Relaxed structures: VNbC2

Biaxial strain was applied to VNbC2 in the (0001) plane. Positive strain is tensile. The atoms and the rest of the lattice relaxed, so that the only stress is the imposed one.

VNbC2 (P-6m2), -1.5% biaxial strain in the (0001) plane, spin-polarized, relaxed in PBE (GPAW):
{"group": "P-6m2", "cell": {"a": 2.919, "c": 5.56}, "sites": [["C", "2h", "1/3", "2/3", 0.2342], ["Nb", "1f", "2/3", "1/3", 0.5], ["V", "1e", "2/3", "1/3", 0]]}

VNbC2 (P-6m2), -3% biaxial strain in the (0001) plane, spin-polarized, relaxed in PBE (GPAW):
{"group": "P-6m2", "cell": {"a": 2.874, "c": 5.598}, "sites": [["C", "2h", "1/3", "2/3", 0.2339], ["Nb", "1f", "2/3", "1/3", 0.5], ["V", "1e", "2/3", "1/3", 0]]}

VNbC2 (P-6m2), -4.5% biaxial strain in the (0001) plane, spin-polarized, relaxed in PBE (GPAW):
{"group": "P-6m2", "cell": {"a": 2.83, "c": 5.642}, "sites": [["C", "2h", "1/3", "2/3", 0.2335], ["Nb", "1f", "2/3", "1/3", 0.5], ["V", "1e", "2/3", "1/3", 0]]}

VNbC2 (P-6m2), -4.5% biaxial strain in the (0001) plane, other dimensions held, spin-polarized, relaxed in PBE (GPAW):
{"group": "P-6m2", "cell": {"a": 2.83, "c": 5.529}, "sites": [["C", "2h", "1/3", "2/3", 0.2333], ["Nb", "1f", "2/3", "1/3", 0.5], ["V", "1e", "2/3", "1/3", 0]]}
